Hf3ZrTaNbC6 (Cm)

This crystal was derived from Hf3ZrNb2C6 (C2/m; itself made from HfC by substitution) by replacing 50% of the Nb by Ta in an ordered pattern.

We optimised the atoms and lattice with plane-wave r2SCAN in VASP, keeping the symmetry. For comparison we relaxed it with PBEsol (VASP) and the machine-learned potential PET-OMat-S.

Computing times, on virtual CPUs of a shared Intel Xeon server
Method | k-points | One run
r2SCAN (VASP) | 10×6×10 | not given
r2SCAN (GPAW) | 10×6×10 | 21 min on 8 CPUs
PBEsol (VASP) | 10×6×10 | not given
SCAN (VASP) | 10×6×10 | not given
PET-OMat-S | n/a | under 1 s on 1 CPU
One run is the wall time to compute the 12-atom cell from scratch, at fixed geometry with those k-points, plus any analysis of its bands, orbitals and charges, which differs between methods.

The formation energy's elemental references include diamond-cubic C. The density of states is a broadened average over interpolated bands, and can be 20% or more from the value at the Fermi level itself.

Formation energy (eV/atom): r2SCAN gives −1.041, PBEsol gives −0.923, PET-OMat-S gives −0.886
Volume per atom (Å³): r2SCAN gives 12.07, PBEsol gives 11.83, PET-OMat-S gives 12.16
Bulk modulus (GPa): PET-OMat-S gives 246
Density of states within 0.4 eV of E_F (states/eV per atom): r2SCAN gives 0.22, PBEsol gives 0.24

It has no band gap in r2SCAN.

At 0 K, PET-OMat-S finds no imaginary vibration in a supercell of 24 atoms.

{"space_group": "Cm (No. 8)", "abc_angstrom": [16.857, 3.241, 5.62], "angles": [90, 109.4, 90], "sites": [["C", "2a", 0.0856, 0, 0.245], ["C", "2a", 0.4135, 0, 0.2418], ["C", "2a", 0.7488, 0, 0.242], ["C", "2a", 0.5876, 0, 0.7611], ["C", "2a", 0.9146, 0, 0.7534], ["C", "2a", 0.2499, 0, 0.757], ["Zr", "2a", 0.9997, 0, 0.4997], ["Ta", "2a", 0.1671, 0, 0.0004], ["Nb", "2a", 0.8333, 0, 0.9994], ["Hf", "2a", 0.4998, 0, 0.0001], ["Hf", "2a", 0.668, 0, 0.5021], ["Hf", "2a", 0.3319, 0, 0.498]]}